Relaxed structures: Hf3Zr4TaN8

In Hf3Zr4TaN8, one Zr atom in 8 (site 1 of 2) was replaced by Na or Pb. All runs used one cell of 32 atoms, in which the atoms and the lattice relaxed.

Hf3Zr4TaN8 (R-3m), relaxed in r2SCAN+rVV10:
{"group": "R-3m", "cell": {"a": 6.393, "c": 15.74}, "sites": [["Hf", "9d", 0, 0.5, 0.5], ["N", "6c", 0, 0, 0.2463], ["N", "18h", 0.0017, 0.5008, 0.2461], ["Ta", "3b", 0, 0, 0.5], ["Zr", "3a", 0, 0, 0], ["Zr", "9e", 0, 0.5, 0]]}

Hf3Zr4TaN8 (R-3m), relaxed in HSEsol:
{"group": "R-3m", "cell": {"a": 6.349, "c": 15.61}, "sites": [["Hf", "9d", 0, 0.5, 0.5], ["N", "6c", 0, 0, 0.247], ["N", "18h", 0.0017, 0.5008, 0.2467], ["Ta", "3b", 0, 0, 0.5], ["Zr", "3a", 0, 0, 0], ["Zr", "9e", 0, 0.5, 0]]}

Na substituting for Zr (site 1 of 2) in Hf3Zr4TaN8 (R-3m), 1 in 8, relaxed in r2SCAN:
{"group": "R-3m", "cell": {"a": 6.413, "c": 31.481}, "sites": [["Hf", "18h", 0.0027, 0.5013, 0.749], ["N", "6c", 0, 0, 0.1229], ["N", "6c", 0, 0, 0.3765], ["N", "18h", 0.0042, 0.5021, 0.1231], ["N", "18h", 0.0129, 0.5064, 0.3777], ["Na", "3a", 0, 0, 0], ["Ta", "6c", 0, 0, 0.2458], ["Zr", "3b", 0, 0, 0.5], ["Zr", "9d", 0, 0.5, 0.5], ["Zr", "9e", 0, 0.5, 0]]}

Na substituting for Zr (site 1 of 2) in Hf3Zr4TaN8 (R-3m), 1 in 8, relaxed in PBEsol:
{"group": "R-3m", "cell": {"a": 6.374, "c": 31.273}, "sites": [["Hf", "18h", 0.0021, 0.5011, 0.7492], ["N", "6c", 0, 0, 0.1233], ["N", "6c", 0, 0, 0.3761], ["N", "18h", 0.0017, 0.5009, 0.1234], ["N", "18h", 0.0127, 0.5064, 0.3774], ["Na", "3a", 0, 0, 0], ["Ta", "6c", 0, 0, 0.2468], ["Zr", "3b", 0, 0, 0.5], ["Zr", "9d", 0, 0.5, 0.5], ["Zr", "9e", 0, 0.5, 0]]}

Na substituting for Zr (site 1 of 2) in Hf3Zr4TaN8 (R-3m), 1 in 8, relaxed in r2SCAN+rVV10:
{"group": "R-3m", "cell": {"a": 6.398, "c": 31.412}, "sites": [["Hf", "18h", 0.0027, 0.5013, 0.749], ["N", "6c", 0, 0, 0.1229], ["N", "6c", 0, 0, 0.3764], ["N", "18h", 0.0041, 0.502, 0.1231], ["N", "18h", 0.0125, 0.5062, 0.3776], ["Na", "3a", 0, 0, 0], ["Ta", "6c", 0, 0, 0.246], ["Zr", "3b", 0, 0, 0.5], ["Zr", "9d", 0, 0.5, 0.5], ["Zr", "9e", 0, 0.5, 0]]}

Na substituting for Zr (site 1 of 2) in Hf3Zr4TaN8 (R-3m), 1 in 8, relaxed in HSEsol:
{"group": "R-3m", "cell": {"a": 6.354, "c": 31.188}, "sites": [["Hf", "18h", 0.0025, 0.5013, 0.749], ["N", "6c", 0, 0, 0.1232], ["N", "6c", 0, 0, 0.3762], ["N", "18h", 0.0038, 0.5019, 0.1234], ["N", "18h", 0.0136, 0.5068, 0.3775], ["Na", "3a", 0, 0, 0], ["Ta", "6c", 0, 0, 0.2457], ["Zr", "3b", 0, 0, 0.5], ["Zr", "9d", 0, 0.5, 0.5], ["Zr", "9e", 0, 0.5, 0]]}

Na substituting for Zr (site 1 of 2) in Hf3Zr4TaN8 (R-3m), 1 in 8, relaxed in HSE06:
{"group": "R-3m", "cell": {"a": 6.393, "c": 31.378}, "sites": [["Hf", "18h", 0.0026, 0.5013, 0.7489], ["N", "6c", 0, 0, 0.1232], ["N", "6c", 0, 0, 0.3763], ["N", "18h", 0.0042, 0.5021, 0.1233], ["N", "18h", 0.0138, 0.5069, 0.3776], ["Na", "3a", 0, 0, 0], ["Ta", "6c", 0, 0, 0.2455], ["Zr", "3b", 0, 0, 0.5], ["Zr", "9d", 0, 0.5, 0.5], ["Zr", "9e", 0, 0.5, 0]]}

Pb substituting for Zr (site 1 of 2) in Hf3Zr4TaN8 (R-3m), 1 in 8, relaxed in r2SCAN:
{"group": "R-3m", "cell": {"a": 6.456, "c": 31.917}, "sites": [["Hf", "18h", 0.0023, 0.5011, 0.2497], ["N", "6c", 0, 0, 0.123], ["N", "6c", 0, 0, 0.3772], ["N", "18h", 0.0059, 0.503, 0.1239], ["N", "18h", 0.0267, 0.5134, 0.3813], ["Pb", "3a", 0, 0, 0], ["Ta", "6c", 0, 0, 0.2443], ["Zr", "3b", 0, 0, 0.5], ["Zr", "9d", 0, 0.5, 0.5], ["Zr", "9e", 0, 0.5, 0]]}

Pb substituting for Zr (site 1 of 2) in Hf3Zr4TaN8 (R-3m), 1 in 8, relaxed in PBEsol:
{"group": "R-3m", "cell": {"a": 6.422, "c": 31.627}, "sites": [["Hf", "18h", 0.0027, 0.5013, 0.2495], ["N", "6c", 0, 0, 0.1235], ["N", "6c", 0, 0, 0.3766], ["N", "18h", 0.0033, 0.5016, 0.1242], ["N", "18h", 0.0265, 0.5132, 0.3805], ["Pb", "3a", 0, 0, 0], ["Ta", "6c", 0, 0, 0.245], ["Zr", "3b", 0, 0, 0.5], ["Zr", "9d", 0, 0.5, 0.5], ["Zr", "9e", 0, 0.5, 0]]}

Pb substituting for Zr (site 1 of 2) in Hf3Zr4TaN8 (R-3m), 1 in 8, relaxed in r2SCAN+rVV10:
{"group": "R-3m", "cell": {"a": 6.442, "c": 31.836}, "sites": [["Hf", "18h", 0.0022, 0.5011, 0.2497], ["N", "6c", 0, 0, 0.123], ["N", "6c", 0, 0, 0.3771], ["N", "18h", 0.0059, 0.5029, 0.1239], ["N", "18h", 0.0267, 0.5133, 0.3812], ["Pb", "3a", 0, 0, 0], ["Ta", "6c", 0, 0, 0.2442], ["Zr", "3b", 0, 0, 0.5], ["Zr", "9d", 0, 0.5, 0.5], ["Zr", "9e", 0, 0.5, 0]]}

Pb substituting for Zr (site 1 of 2) in Hf3Zr4TaN8 (R-3m), 1 in 8, relaxed in HSEsol:
{"group": "R-3m", "cell": {"a": 6.4, "c": 31.543}, "sites": [["Hf", "18h", 0.0023, 0.5012, 0.2498], ["N", "6c", 0, 0, 0.1233], ["N", "6c", 0, 0, 0.3768], ["N", "18h", 0.0052, 0.5026, 0.1242], ["N", "18h", 0.0267, 0.5134, 0.3805], ["Pb", "3a", 0, 0, 0], ["Ta", "6c", 0, 0, 0.244], ["Zr", "3b", 0, 0, 0.5], ["Zr", "9d", 0, 0.5, 0.5], ["Zr", "9e", 0, 0.5, 0]]}

Pb substituting for Zr (site 1 of 2) in Hf3Zr4TaN8 (R-3m), 1 in 8, relaxed in HSE06:
{"group": "R-3m", "cell": {"a": 6.438, "c": 31.758}, "sites": [["Hf", "18h", 0.0023, 0.5011, 0.2498], ["N", "6c", 0, 0, 0.1233], ["N", "6c", 0, 0, 0.3769], ["N", "18h", 0.0057, 0.5028, 0.1241], ["N", "18h", 0.0269, 0.5135, 0.3808], ["Pb", "3a", 0, 0, 0], ["Ta", "6c", 0, 0, 0.2439], ["Zr", "3b", 0, 0, 0.5], ["Zr", "9d", 0, 0.5, 0.5], ["Zr", "9e", 0, 0.5, 0]]}
